Relaxed structures from a DFT study of interstitial K in Si3N4 (P63/m)

They can include metastable forms and reference structures, such as a clean host or a free molecule. Learned potentials proposed many of the starting structures, and made any amorphous part.

A periodic cell (KN96Si72, charge -1), relaxed in r2SCAN:
169
Lattice="0 13.1731 0 11.4083 6.5866 0 -3.8028 6.5866 -11.6244" pbc="T T T"
N -0.028 17.564 -10.955
Si 1.544 18.29 -11.006
N -2.426 8.549 -10.889
N 1.029 10.973 -10.909
N 3.808 10.966 -10.898
Si -2.219 11.656 -10.872
Si 5.396 11.656 -10.893
Si 2.423 12.001 -10.907
N -2.389 13.383 -10.883
N 5.215 13.376 -10.895
N 1.358 15.118 -10.898
Si 7.391 15.847 -10.882
Si -0.21 15.851 -10.899
N -2.8 17.595 -10.896
N 7.601 17.562 -10.877
Si -1.393 18.605 -10.902
Si 6.173 18.569 -10.862
N 1.349 20.002 -10.947
N 5.175 21.723 -10.885
Si 3.588 22.422 -10.893
N 4.782 17.568 -10.836
N 2.388 17.9 -9.641
Si 0.229 10.465 -9.452
N 2.391 12.935 -9.452
N 3.784 15.345 -9.459
N -1.38 6.361 -9.439
Si -1.581 8.085 -9.439
N 0.013 8.753 -9.434
N -1.339 11.207 -9.442
N 6.237 11.202 -9.442
Si -2.421 14.336 -9.437
Si 5.17 14.344 -9.444
Si 2.212 14.664 -9.445
N 6.598 15.334 -9.435
N -1.026 15.358 -9.449
N 6.251 19.567 -9.436
Si 1.391 20.855 -9.431
Si 6.025 21.274 -9.439
N 2.788 21.908 -9.442
N 7.61 21.968 -9.43
Si 7.83 23.683 -9.431
Si 3.851 17.103 -9.244
Si -1.279 5.394 -7.988
N -2.422 8.54 -7.991
Si 3.592 9.233 -7.987
N 1.037 10.957 -7.993
N 3.807 10.953 -7.984
Si -2.152 11.659 -7.984
Si 5.392 11.657 -7.999
Si 2.423 11.994 -7.998
N -2.373 13.382 -7.985
N 5.206 13.374 -7.996
N 1.339 15.05 -7.997
Si -0.198 15.828 -7.992
Si 7.403 15.856 -7.992
N 0.092 17.514 -7.977
N 4.986 17.594 -7.993
N 7.687 17.566 -7.973
Si 1.818 18.045 -7.99
Si 6.316 18.619 -7.981
N 1.465 19.896 -7.983
N 5.186 21.716 -7.977
N 8.67 24.173 -7.99
Si 3.792 17.045 -6.84
Si 1.339 7.694 -6.557
N 6.244 11.206 -6.557
Si 5.174 14.344 -6.55
N -1.385 6.361 -6.536
Si -1.596 8.082 -6.542
N 2.785 8.729 -6.511
N -0.008 8.77 -6.544
Si 0.231 10.477 -6.535
Si 7.837 10.518 -6.546
N -1.326 11.224 -6.524
N 2.367 12.934 -6.541
Si 2.197 14.655 -6.547
N -1.017 15.341 -6.533
N 3.773 15.32 -6.53
N 6.602 15.329 -6.548
N 6.236 19.57 -6.505
Si 9 20.914 -6.533
Si 6.059 21.306 -6.534
N 7.635 21.973 -6.538
N 2.394 17.916 -6.31
Si -1.415 5.439 -5.067
K 3.79 6.566 -5.107
N 5.21 8.641 -5.084
Si 3.586 9.344 -5.087
N 1.035 10.966 -5.071
N 3.811 11.024 -5.092
N 8.598 11.016 -5.075
Si 5.419 11.675 -5.108
Si 2.406 12.027 -5.081
N 5.23 13.386 -5.098
N 1.357 15.125 -5.088
N 8.98 15.116 -5.085
Si -0.225 15.823 -5.077
Si 7.394 15.824 -5.095
N 4.863 17.498 -5.117
N 7.657 17.534 -5.088
Si 9.225 18.247 -5.084
Si 6.259 18.515 -5.1
N 9.019 19.967 -5.078
N -0.073 4.365 -5.024
Si 1.469 5.064 -4.97
N 1.273 6.811 -5.033
N 6.18 6.379 -3.662
N 6.23 11.209 -3.654
Si 4.025 17.053 -3.686
N -1.019 2.161 -3.616
N 2.423 4.632 -3.579
Si 1.32 7.775 -3.605
Si 6.043 8.125 -3.63
N 2.783 8.749 -3.648
N -0.037 8.812 -3.6
N 7.621 8.789 -3.629
Si 0.201 10.515 -3.617
Si 7.814 10.509 -3.614
N 2.366 12.965 -3.629
N 9.977 12.968 -3.607
Si 5.18 14.332 -3.65
Si 2.196 14.691 -3.633
Si 9.794 14.688 -3.618
N 3.787 15.349 -3.635
N 6.594 15.338 -3.632
N 10.04 17.817 -3.621
Si 8.991 20.91 -3.62
Si -0.218 2.679 -2.165
N -0.005 4.397 -2.155
Si 6.205 5.429 -2.195
N 1.394 6.807 -2.164
N 5.172 8.542 -2.187
Si 3.591 9.259 -2.18
N 1.015 10.993 -2.167
N 3.793 10.976 -2.212
N 8.614 10.99 -2.157
Si 5.386 11.664 -2.219
Si 2.413 12.018 -2.176
Si 10.009 12.012 -2.151
N 5.192 13.389 -2.199
N 1.364 15.147 -2.179
N 8.972 15.144 -2.163
Si 7.39 15.85 -2.179
N 4.807 17.583 -2.199
N 7.596 17.569 -2.192
Si 9.185 18.248 -2.172
N 9.001 19.969 -2.167
Si 1.587 5.077 -2.138
N 6.21 11.207 -0.794
Si 5.162 14.356 -0.751
N 3.782 15.389 -0.753
Si 4.004 3.923 -0.74
N 2.426 4.636 -0.697
N 6.187 6.371 -0.735
Si 1.376 7.746 -0.707
Si 8.975 7.751 -0.713
Si 6.01 8.1 -0.721
N -0.009 8.78 -0.71
N 2.781 8.76 -0.732
N 7.592 8.785 -0.727
N 10.389 8.758 -0.716
Si 0.198 10.496 -0.717
Si 7.802 10.514 -0.668
N 2.377 12.973 -0.731
N 9.985 12.956 -0.701
Si 2.201 14.698 -0.726
Si 9.809 14.677 -0.71
N 6.58 15.355 -0.731
N 10.025 17.788 -0.727

A periodic cell (KN48Si36, charge -1), relaxed in r2SCAN:
85
Lattice="3.8028 -6.5866 5.8122 -7.6055 0 5.8122 -3.8028 -6.5866 -5.8122" pbc="T T T"
N -6.12 -6.386 -2.213
N -2.417 -4.617 -2.172
N -2.834 -8.726 -2.15
Si -5.997 -8.109 -2.105
Si -6.188 -5.359 -0.822
N -4.799 -4.337 -0.766
N -1.003 -10.997 -0.728
Si -3.645 -9.223 -0.686
N -9.025 -6.785 -0.73
N -1.419 -6.783 -0.715
Si -1.592 -5.063 -0.713
N -1.378 -1.983 -0.737
N -5.216 -8.548 -0.636
N -6.104 -6.282 0.568
Si -0.181 -10.481 0.703
N -7.643 -8.77 0.718
N -2.734 -8.769 0.746
N 0.05 -8.773 0.716
Si -9.003 -7.74 0.729
Si -1.319 -7.746 0.719
Si -4.059 -3.897 0.741
N -3.81 -2.187 0.722
Si -2.209 -1.542 0.727
N -2.452 -4.634 0.754
Si -6.106 -7.973 0.992
Si -2.336 -12.085 2.147
Si -5.374 -11.658 2.173
N -3.731 -11.104 2.152
N -0.983 -10.989 2.158
Si -3.501 -9.424 2.174
N -5.088 -8.823 2.19
N -9.075 -6.793 2.184
N -1.306 -6.768 2.181
Si -6.357 -5.638 2.174
Si 1.422 -5.416 2.206
Si -9.22 -5.075 2.174
Si -1.519 -5.011 2.182
N -7.635 -4.439 2.167
N -4.897 -4.395 2.19
N 0.049 -4.358 2.204
Si -7.376 -2.73 2.158
Si 0.205 -2.637 2.199
N -1.4 -1.999 2.198
K -3.789 -6.637 2.479
Si -6.146 -7.981 3.363
N -6.226 -11.219 3.621
Si -7.796 -10.486 3.636
Si -0.175 -10.477 3.614
N -2.703 -8.792 3.606
N 0.068 -8.775 3.599
Si 1.649 -8.094 3.601
Si -1.293 -7.757 3.63
Si -9.021 -7.743 3.642
N 1.441 -6.372 3.642
N -2.436 -4.61 3.62
Si -4.053 -3.862 3.628
N -6.586 -2.197 3.629
N -3.804 -2.167 3.628
Si -5.196 -1.15 3.631
N -7.665 -8.786 3.661
N -6.177 -6.29 3.791
N -3.8 -10.947 5.017
Si -3.631 -9.221 5.038
N -5.179 -8.485 4.991
Si -5.378 -11.644 5.067
N -1.402 -6.793 5.069
Si 1.4 -5.422 5.085
Si -1.585 -5.052 5.087
N -7.619 -4.368 5.15
N -4.804 -4.36 5.114
N 0.011 -4.383 5.095
Si -7.4 -2.666 5.09
Si -6.205 -5.365 5.177
N -6.217 -11.197 6.521
N -2.789 -8.779 6.511
Si -5.958 -8.079 6.471
Si -1.402 -7.746 6.532
N 1.47 -6.409 6.506
N -2.422 -4.638 6.537
Si -3.981 -3.878 6.55
N -6.618 -2.145 6.545
N -6.178 -6.356 6.588
N -5.139 -8.553 7.958
N -1.434 -6.806 7.984
N -4.794 -4.401 7.998

A periodic cell (KN48Si36, charge +1), relaxed in HSE06:
85
Lattice="3.8028 -6.5866 5.8122 -7.6055 0 5.8122 -3.8028 -6.5866 -5.8122" pbc="T T T"
N -2.787 -8.765 -2.194
N -6.219 -6.384 -2.194
N -2.437 -4.601 -2.194
N -1.029 -11.019 -0.763
N -9.049 -6.779 -0.762
N -1.366 -1.953 -0.763
Si -3.601 -9.246 -0.736
N -5.18 -8.544 -0.735
N -1.436 -6.786 -0.736
Si -6.227 -5.437 -0.736
Si -1.614 -5.067 -0.736
N -4.828 -4.424 -0.735
Si -0.224 -10.503 0.706
N -7.626 -8.782 0.714
N -2.784 -8.764 0.714
N -0.008 -8.786 0.713
Si -6.029 -8.108 0.714
Si -9.003 -7.735 0.706
Si -1.389 -7.738 0.714
N -6.221 -6.387 0.713
N -2.439 -4.598 0.714
Si -4.027 -3.906 0.714
N -3.812 -2.186 0.714
Si -2.217 -1.516 0.706
Si -2.425 -12.023 2.164
Si -5.375 -11.61 2.168
N -3.79 -10.966 2.165
N -1.019 -11.02 2.156
Si -3.598 -9.247 2.165
N -5.19 -8.559 2.164
N -9.053 -6.786 2.155
N -1.418 -6.786 2.164
Si -6.23 -5.44 2.165
Si 1.319 -5.423 2.168
Si -9.219 -5.067 2.163
Si -1.615 -5.064 2.165
N -7.622 -4.413 2.164
N -4.836 -4.408 2.164
N -0.029 -4.37 2.165
Si -7.387 -2.719 2.168
Si 0.201 -2.66 2.163
N -1.372 -1.947 2.156
N -6.215 -11.106 3.622
Si -0.236 -10.526 3.618
Si -7.839 -10.402 3.621
N -0.063 -8.809 3.62
N -7.618 -8.722 3.619
N -2.81 -8.742 3.622
Si 1.504 -8.16 3.62
Si -6.005 -8.092 3.622
Si -9.017 -7.711 3.617
Si -1.414 -7.727 3.622
N -6.189 -6.375 3.621
N 1.302 -6.402 3.622
N -2.445 -4.632 3.622
Si -4.024 -3.934 3.622
N -6.531 -2.244 3.622
N -3.766 -2.223 3.62
Si -2.191 -1.515 3.618
Si -5.109 -1.189 3.621
Si -5.372 -11.61 5.073
N -3.789 -10.964 5.077
Si -3.597 -9.245 5.077
N -5.185 -8.551 5.083
N -1.426 -6.786 5.083
Si -6.229 -5.442 5.077
Si 1.317 -5.42 5.074
Si -1.617 -5.064 5.078
N -7.62 -4.415 5.077
N -4.832 -4.417 5.083
N -0.033 -4.371 5.077
Si -7.389 -2.72 5.073
N -6.238 -11.194 6.515
N -2.794 -8.756 6.538
Si -6.02 -8.108 6.534
Si -1.393 -7.731 6.534
N -6.208 -6.382 6.538
N 1.391 -6.378 6.516
N -2.442 -4.612 6.539
Si -4.031 -3.914 6.534
N -6.596 -2.179 6.515
N -5.171 -8.544 8.004
N -1.44 -6.778 8.004
N -4.831 -4.435 8.004
K -3.815 -6.586 9.433

A periodic cell (KN48Si36, charge -1), relaxed in HSE06:
85
Lattice="3.8028 -6.5866 5.8122 -7.6055 0 5.8122 -3.8028 -6.5866 -5.8122" pbc="T T T"
N -2.709 -8.776 -2.159
N -6.2 -6.383 -2.193
N -2.399 -4.646 -2.177
N -5.155 -8.554 -0.804
Si -6.226 -5.398 -0.751
N -0.983 -11.026 -0.727
Si -3.554 -9.23 -0.684
N -9.036 -6.831 -0.743
N -1.358 -6.833 -0.718
Si -1.568 -5.115 -0.728
N -4.781 -4.434 -0.739
N -1.293 -1.953 -0.709
Si -6.014 -8.043 0.604
Si -0.198 -10.534 0.736
N -7.597 -8.746 0.662
Si -8.984 -7.743 0.722
N -6.213 -6.343 0.678
N -2.404 -4.659 0.724
Si -3.99 -3.951 0.722
N -3.722 -2.239 0.72
Si -2.152 -1.518 0.723
N -2.822 -8.759 0.788
N -0.048 -8.822 0.787
Si -1.433 -7.777 0.76
N -5.195 -8.438 1.982
Si -7.332 -2.749 2.117
Si -2.403 -12.01 2.178
Si -5.331 -11.658 2.181
N -3.772 -10.99 2.162
N -0.976 -11.034 2.193
N -8.976 -6.829 2.19
N -1.34 -6.781 2.19
Si -6.19 -5.501 2.194
Si 1.346 -5.401 2.199
Si -9.169 -5.106 2.184
Si -1.573 -5.076 2.186
N -4.785 -4.46 2.18
N -7.578 -4.448 2.198
N -0.004 -4.357 2.213
Si 0.254 -2.655 2.21
N -1.325 -1.95 2.169
Si -3.735 -9.231 2.387
N -6.239 -11.301 3.615
Si -7.781 -10.528 3.629
Si -0.174 -10.496 3.634
N -7.485 -8.847 3.632
N -2.59 -8.756 3.63
Si -5.762 -8.303 3.632
Si -8.865 -7.797 3.646
Si -1.262 -7.729 3.643
N -6.119 -6.464 3.639
N 1.443 -6.372 3.639
N -2.405 -4.636 3.649
Si -3.996 -3.942 3.634
N -6.551 -2.234 3.612
N -3.784 -2.219 3.604
Si -2.196 -1.515 3.593
Si -5.174 -1.186 3.609
N 0.109 -8.782 3.654
Si 1.681 -8.101 3.662
Si -3.779 -9.294 4.797
Si -5.387 -11.698 5.077
N -3.823 -11.016 5.074
N -1.348 -6.783 5.117
Si -6.241 -5.49 5.064
Si 1.408 -5.43 5.097
Si -1.522 -5.039 5.095
N -4.797 -4.459 5.106
N -7.59 -4.417 5.081
N 0.049 -4.373 5.084
Si -7.346 -2.709 5.079
N -5.19 -8.434 5.309
N -6.216 -11.239 6.543
N -2.714 -8.869 6.483
Si -1.317 -7.844 6.519
K -3.781 -6.625 6.544
N 1.44 -6.388 6.538
N -2.382 -4.553 6.541
Si -3.995 -3.836 6.533
N -6.549 -2.213 6.547
N -6.294 -6.372 6.586
Si -6.114 -8.12 6.655
N -5.116 -8.551 8.026
N -1.408 -6.824 7.957
N -4.8 -4.43 7.969

A periodic cell (KN48Si36, net moment 1 μB), relaxed in HSE06:
85
Lattice="3.8028 -6.5866 5.8122 -7.6055 0 5.8122 -3.8028 -6.5866 -5.8122" pbc="T T T"
N -2.779 -8.743 -2.177
N -6.169 -6.385 -2.176
N -2.431 -4.656 -2.155
N -0.968 -11.031 -0.729
Si -3.573 -9.243 -0.72
N -5.167 -8.556 -0.725
N -9.035 -6.789 -0.718
N -1.376 -6.804 -0.722
Si -6.186 -5.463 -0.715
Si -1.622 -5.086 -0.671
N -4.801 -4.424 -0.706
N -1.362 -1.959 -0.719
Si -0.197 -10.521 0.733
N -7.589 -8.766 0.728
N -0.01 -8.806 0.722
N -2.792 -8.748 0.738
Si -5.992 -8.115 0.732
Si -1.385 -7.757 0.725
Si -8.98 -7.737 0.731
N -6.166 -6.393 0.746
Si -2.192 -1.531 0.739
N -2.412 -4.682 0.805
Si -3.971 -3.957 0.762
N -3.768 -2.237 0.753
Si -5.39 -11.649 2.12
N 0.044 -4.379 2.15
Si -2.413 -12.024 2.183
N -3.791 -10.982 2.187
N -1.009 -11.006 2.187
Si -3.577 -9.268 2.191
N -5.167 -8.564 2.195
N -1.394 -6.853 2.178
N -8.989 -6.795 2.185
Si -6.227 -5.441 2.193
Si 1.405 -5.428 2.176
Si -9.193 -5.078 2.201
N -7.605 -4.402 2.2
N -4.871 -4.376 2.188
Si -7.387 -2.689 2.182
Si 0.225 -2.675 2.181
N -1.362 -1.976 2.192
Si -1.533 -5.124 2.351
N -6.202 -11.208 3.61
Si -7.791 -10.522 3.625
Si -0.195 -10.524 3.646
N -7.613 -8.801 3.629
N 0.046 -8.818 3.634
Si -6.033 -8.15 3.637
Si 1.617 -8.108 3.637
Si -1.306 -7.766 3.636
Si -8.98 -7.744 3.635
N 1.441 -6.385 3.627
Si -4.105 -3.819 3.638
N -6.59 -2.169 3.632
N -3.823 -2.134 3.637
Si -2.205 -1.523 3.636
Si -5.207 -1.118 3.634
N -2.773 -8.76 3.661
N -6.171 -6.396 3.664
N -2.56 -4.564 3.654
Si -1.449 -5.083 4.9
Si -5.396 -11.662 5.083
N -3.783 -11.039 5.099
Si -3.568 -9.361 5.092
N -5.192 -8.654 5.09
N -1.314 -6.842 5.109
K -3.792 -6.567 5.128
Si -6.314 -5.398 5.101
Si 1.421 -5.438 5.088
N -7.655 -4.37 5.089
N 0.088 -4.356 5.122
N -4.921 -4.32 5.104
Si -7.391 -2.662 5.096
N -2.783 -8.768 6.531
Si -6.038 -8.154 6.545
N -6.171 -6.402 6.524
N 1.427 -6.392 6.546
N -2.404 -4.638 6.454
Si -3.982 -3.886 6.524
N -6.585 -2.152 6.543
N -6.214 -11.208 6.552
Si -1.326 -7.785 6.56
N -5.168 -8.566 7.986
N -1.418 -6.792 7.979
N -4.777 -4.432 7.976

A periodic cell (KN48Si36, charge +1), relaxed in DD-RSH-CAM:
85
Lattice="3.8028 -6.5866 5.8122 -7.6055 0 5.8122 -3.8028 -6.5866 -5.8122" pbc="T T T"
N -2.793 -8.768 -2.193
N -6.216 -6.376 -2.193
N -2.434 -4.607 -2.193
N -1.024 -11.01 -0.76
N -9.044 -6.787 -0.76
N -1.376 -1.954 -0.76
Si -3.609 -9.248 -0.736
N -5.184 -8.539 -0.736
N -1.437 -6.792 -0.736
Si -6.224 -5.431 -0.735
Si -1.611 -5.073 -0.735
N -4.823 -4.421 -0.736
Si -0.216 -10.501 0.71
N -7.624 -8.779 0.713
N -2.791 -8.766 0.714
N -0.009 -8.784 0.713
Si -6.029 -8.102 0.715
Si -9.006 -7.741 0.71
Si -1.394 -7.743 0.715
N -6.216 -6.381 0.714
N -2.437 -4.606 0.714
Si -4.021 -3.907 0.715
N -3.812 -2.187 0.713
Si -2.222 -1.509 0.71
Si -2.422 -12.017 2.164
Si -5.37 -11.616 2.165
N -3.79 -10.967 2.166
N -1.015 -11.015 2.159
Si -3.604 -9.247 2.165
N -5.192 -8.554 2.165
N -9.052 -6.793 2.159
N -1.42 -6.792 2.165
Si -6.226 -5.436 2.166
Si 1.322 -5.414 2.164
Si -9.215 -5.073 2.165
Si -1.614 -5.069 2.165
N -7.621 -4.413 2.166
N -4.831 -4.407 2.165
N -0.031 -4.373 2.165
Si -7.395 -2.72 2.165
Si 0.194 -2.662 2.165
N -1.377 -1.944 2.158
N -6.206 -11.115 3.622
Si -0.229 -10.523 3.619
Si -7.829 -10.406 3.62
N -0.056 -8.806 3.619
N -7.619 -8.728 3.619
N -2.814 -8.747 3.622
Si 1.502 -8.151 3.621
Si -6.011 -8.087 3.621
Si -9.019 -7.719 3.619
Si -1.416 -7.735 3.622
N -6.189 -6.371 3.622
N 1.306 -6.39 3.62
N -2.442 -4.634 3.621
Si -4.018 -3.93 3.621
N -6.543 -2.246 3.621
N -3.769 -2.217 3.619
Si -2.195 -1.509 3.618
Si -5.116 -1.196 3.62
Si -5.368 -11.617 5.077
N -3.79 -10.965 5.078
Si -3.603 -9.247 5.076
N -5.189 -8.548 5.08
N -1.428 -6.792 5.081
Si -6.226 -5.436 5.076
Si 1.322 -5.413 5.075
Si -1.615 -5.069 5.075
N -7.62 -4.415 5.078
N -4.827 -4.413 5.081
N -0.033 -4.373 5.078
Si -7.396 -2.722 5.076
N -6.233 -11.197 6.518
N -2.799 -8.759 6.537
Si -6.024 -8.102 6.53
Si -1.395 -7.738 6.531
N -6.207 -6.376 6.537
N 1.391 -6.371 6.516
N -2.438 -4.616 6.537
Si -4.024 -3.911 6.53
N -6.602 -2.182 6.517
N -5.18 -8.543 8.002
N -1.436 -6.786 8.002
N -4.828 -4.422 8.001
K -3.815 -6.581 9.43

A periodic cell (KN48Si36, charge -1), relaxed in DD-RSH-CAM:
85
Lattice="3.8028 -6.5866 5.8122 -7.6055 0 5.8122 -3.8028 -6.5866 -5.8122" pbc="T T T"
N -2.717 -8.779 -2.161
N -6.196 -6.379 -2.192
N -2.395 -4.649 -2.178
N -5.161 -8.551 -0.8
N -0.979 -11.025 -0.725
Si -3.562 -9.232 -0.686
N -9.034 -6.836 -0.74
N -1.358 -6.836 -0.719
Si -6.221 -5.395 -0.749
Si -1.565 -5.118 -0.729
N -4.776 -4.43 -0.738
N -1.301 -1.95 -0.709
Si -6.015 -8.04 0.611
Si -0.192 -10.534 0.737
N -7.597 -8.749 0.665
Si -8.986 -7.75 0.723
N -6.209 -6.34 0.679
N -2.399 -4.661 0.723
Si -3.983 -3.949 0.722
N -3.724 -2.236 0.72
Si -2.156 -1.514 0.724
N -2.821 -8.76 0.78
N -0.043 -8.821 0.785
Si -1.431 -7.781 0.757
N -5.199 -8.439 1.987
Si -7.339 -2.745 2.122
Si -2.4 -12.007 2.179
Si -5.329 -11.663 2.183
N -3.772 -10.992 2.164
N -0.971 -11.032 2.192
N -8.977 -6.834 2.189
N -1.341 -6.787 2.188
Si -6.187 -5.491 2.191
Si 1.351 -5.399 2.197
Si -9.165 -5.11 2.184
Si -1.569 -5.082 2.184
N -4.779 -4.454 2.18
N -7.579 -4.445 2.197
N -0.002 -4.36 2.211
Si 0.246 -2.657 2.208
N -1.331 -1.948 2.169
Si -3.737 -9.232 2.38
N -6.234 -11.304 3.617
Si -7.776 -10.531 3.631
Si -0.169 -10.496 3.635
N -7.492 -8.849 3.632
N -2.6 -8.758 3.628
Si -5.773 -8.293 3.631
Si -8.873 -7.801 3.645
Si -1.27 -7.736 3.64
N -6.121 -6.451 3.638
N 1.443 -6.368 3.639
N -2.399 -4.64 3.647
Si -3.988 -3.941 3.633
N -6.557 -2.233 3.615
N -3.783 -2.218 3.607
Si -2.196 -1.51 3.596
Si -5.176 -1.191 3.613
N 0.106 -8.781 3.652
Si 1.675 -8.098 3.661
Si -3.781 -9.295 4.8
Si -5.383 -11.703 5.077
N -3.821 -11.017 5.073
N -1.351 -6.79 5.115
Si -6.237 -5.481 5.065
Si 1.411 -5.427 5.097
Si -1.521 -5.046 5.093
N -4.789 -4.456 5.106
N -7.59 -4.416 5.082
N 0.048 -4.376 5.083
Si -7.354 -2.708 5.081
N -5.193 -8.434 5.301
N -6.212 -11.243 6.543
N -2.719 -8.864 6.492
Si -1.32 -7.843 6.522
K -3.781 -6.626 6.543
N 1.441 -6.383 6.539
N -2.378 -4.563 6.54
Si -3.988 -3.839 6.534
N -6.555 -2.214 6.547
Si -6.111 -8.115 6.647
N -6.286 -6.367 6.585
N -5.123 -8.545 8.026
N -1.409 -6.829 7.961
N -4.794 -4.431 7.97

A periodic cell (KN48Si36, net moment 1 μB), relaxed in DD-RSH-CAM:
85
Lattice="3.8028 -6.5866 5.8122 -7.6055 0 5.8122 -3.8028 -6.5866 -5.8122" pbc="T T T"
N -2.784 -8.746 -2.177
N -6.168 -6.38 -2.176
N -2.426 -4.658 -2.157
N -0.964 -11.028 -0.727
Si -3.579 -9.245 -0.72
N -5.171 -8.553 -0.725
N -9.035 -6.795 -0.718
N -1.378 -6.81 -0.722
Si -6.184 -5.456 -0.716
Si -1.616 -5.091 -0.674
N -4.796 -4.422 -0.707
N -1.365 -1.956 -0.718
Si -0.191 -10.52 0.733
N -7.589 -8.767 0.728
N -2.797 -8.751 0.737
N -0.009 -8.805 0.722
Si -5.996 -8.109 0.731
Si -1.389 -7.763 0.725
Si -8.984 -7.743 0.731
N -6.166 -6.387 0.744
Si -2.195 -1.525 0.739
N -2.409 -4.683 0.798
Si -3.967 -3.955 0.761
N -3.769 -2.235 0.753
Si -5.387 -11.656 2.123
Si -2.409 -12.019 2.183
N -3.791 -10.983 2.187
N -1.003 -11.004 2.187
Si -3.584 -9.269 2.189
N -5.172 -8.561 2.194
N -1.396 -6.859 2.178
N -8.991 -6.801 2.185
Si -6.223 -5.435 2.191
Si 1.408 -5.423 2.178
Si -9.189 -5.083 2.2
N -7.604 -4.402 2.198
N -4.864 -4.375 2.188
N 0.044 -4.379 2.151
Si -7.393 -2.689 2.183
Si 0.22 -2.675 2.181
N -1.365 -1.972 2.192
Si -1.532 -5.13 2.345
N -6.199 -11.211 3.613
Si -7.785 -10.521 3.627
Si -0.188 -10.522 3.645
N -7.612 -8.799 3.629
N 0.046 -8.817 3.634
Si -6.036 -8.143 3.636
Si 1.615 -8.103 3.638
Si -1.311 -7.771 3.635
Si -8.984 -7.749 3.635
N 1.443 -6.379 3.629
Si -4.094 -3.822 3.637
N -6.594 -2.173 3.633
N -3.823 -2.137 3.637
Si -2.208 -1.518 3.635
Si -5.208 -1.125 3.635
N -2.78 -8.762 3.66
N -6.17 -6.389 3.661
N -2.551 -4.569 3.653
Si -1.45 -5.09 4.904
Si -5.391 -11.668 5.084
N -3.783 -11.036 5.099
Si -3.575 -9.358 5.091
N -5.196 -8.644 5.09
N -1.321 -6.85 5.108
K -3.792 -6.566 5.128
Si -6.306 -5.394 5.101
Si 1.423 -5.432 5.089
N -7.65 -4.373 5.089
N 0.085 -4.357 5.121
N -4.911 -4.322 5.102
Si -7.397 -2.663 5.096
N -2.789 -8.769 6.532
Si -6.04 -8.147 6.546
N -6.17 -6.395 6.525
N 1.428 -6.386 6.546
N -2.403 -4.643 6.46
Si -3.978 -3.886 6.527
N -6.589 -2.155 6.542
N -6.209 -11.211 6.551
Si -1.331 -7.789 6.56
N -5.172 -8.562 7.987
N -1.418 -6.799 7.981
N -4.773 -4.429 7.98
